Computed properties of Zn3Cd3B2P2O14 (P1)

This crystal was derived from Zn3BPO7 (Cm) by replacing 50% of the Zn by Cd in an ordered pattern.

Method
VASP relaxed the cell in r2SCAN, with PBE PAW potentials (B, O, P, Zn, Cd), a 520 eV cutoff, Gaussian smearing of 0.02 eV. That geometry also served for the hybrid HSE06 (VASP).

Computing times, on virtual CPUs of a shared Intel Xeon server
Method | k-points | One run
r2SCAN (VASP) | 3×3×6 | not given
r2SCAN (GPAW) | 3×3×6 | 59 min on 8 CPUs
mBJ (VASP) | 3×3×6 | not given
HSE06 (VASP) | 2×2×3 | not given
HSE06+BSE (VASP) | 3×3×5 | not given
One run is the wall time to compute the 24-atom cell from scratch, at fixed geometry with those k-points, plus any analysis of its bands, orbitals and charges, which differs between methods. The time of a method with +BSE in its name includes its semilocal bands and screening, but not the run whose gap it borrows.

The formation energy's elemental references include orthorhombic P.

Properties
Method | Band gap (eV) | Formation energy (eV/atom) | Volume per atom (Å³) | Harmonic-mean electron mass (m_e)
r2SCAN | 3.27 | −2.084 | 12.05 | 0.433
HSE06 | 4.51 | n/a | n/a | n/a

In r2SCAN the gap is indirect; the valence edge is mainly O p; the conduction edge is mainly O s and Cd s. Excitons were added by the Bethe-Salpeter equation (HSE06+BSE, in VASP), on r2SCAN bands moved rigidly to the gap of HSE06. The equation's k-mesh and limited bands can put its refractive index 5% off, or 10% near the absorption edge. HSE06's gap is often 1 to 3 eV too narrow in a wide-gap crystal, and about 1 eV in a thin film, which puts the excitons too low by as much, and an index up to 15% too high. In HSE06+BSE, the mean refractive index at 589 nm is 1.79.

Structure
The crystal is triclinic (P1). Its primitive cell in POSCAR format:
Zn3Cd3B2P2O14
1.0
5.1064 -6.6529 0.105
4.9945 6.5674 -0.0144
-2.4761 -0.0186 4.3082
B O P Cd Zn
2 14 2 3 3
Direct
0.0826 0.6404 0.3602
0.6333 0.0837 0.3632
0.0444 0.0218 0.3717
0.1545 0.129 0.9573
0.5913 0.5971 0.2406
0.8386 0.8352 0.7461
0.7037 0.5096 0.6721
0.5155 0.7104 0.6897
0.9532 0.4815 0.3222
0.489 0.9454 0.3347
0.1654 0.3568 0.7191
0.3716 0.176 0.7094
0.0995 0.6603 0.099
0.6438 0.1084 0.1033
0.1985 0.774 0.6543
0.7719 0.2056 0.6496
0.1848 0.1711 0.6898
0.6625 0.6648 0.5949
0.9079 0.1409 0.0516
0.653 0.3729 0.9859
0.3644 0.65 0.9799
0.0967 0.8813 0.9921
0.9351 0.4417 0.6893
0.4369 0.9406 0.6938